Orthorhombic CuGaAsF from first principles

This crystal was derived from CuGaAsCl (I212121; itself made from CuGaSe2 by substitution) by replacing Cl by F.

Structure relaxed by PBE in the program GPAW. Also run on that structure: r2SCAN (GPAW). Relaxed separately: the machine-learned potential PET-MAD-S 1.6.

Computing times, on virtual CPUs of a shared server
Method | k-points | One run
PBE (GPAW) | 6×6×6 | 3 min on 2 CPUs
r2SCAN (GPAW) | 6×6×6 | 6.1 min on 4 CPUs
PET-MAD-S 1.6 | n/a | under 1 s on 1 CPU
One run is the wall time to compute the 8-atom cell from scratch, at fixed geometry with those k-points, plus any analysis of its bands, orbitals and charges, which differs between methods.

An atom moved by 0.8 Å as the cell relaxed, so its bonds may not be those that it was built with. The cell's proportions changed by 25% as it relaxed. A machine-learned potential finds that this structure, once disturbed, distorts and gains at least 52 meV per atom.

The crystal is orthorhombic, I212121 (No. 24), with a = 5.275 Å, b = 6.724 Å, c = 9.712 Å. Its sites are F 4b (1/4, 0.360, 0); Cu 4c (0, 1/4, 0.346); Ga 4c (0, 1/4, 0.865); As 4a (0.242, 0, 1/4). Ga has 2 As at 2.43 and 2 F at 2.00 Å.

Property | Method and value
Band gap (eV) | PBE gives 0.38, r2SCAN gives 0.70
Formation energy (eV/atom) | PBE gives −0.703, PET-MAD-S 1.6 gives −0.793
Volume per atom (Å³) | PBE gives 21.53, PET-MAD-S 1.6 gives 20.21
Bulk modulus (GPa) | PET-MAD-S 1.6 gives 19
Harmonic-mean electron mass (m_e) | PBE gives 0.145
Harmonic-mean hole mass (m_e) | PBE gives 0.47

In PBE the gap is indirect; the valence edge is mainly Cu d and As p; the conduction edge is mainly As s, Cu d and Ga s. Local-orbital LDA in the program CP2K has no result, as it relaxes the crystal to another structure.

At 0 K, PET-MAD-S 1.6 finds a vibration that is very soft or unstable.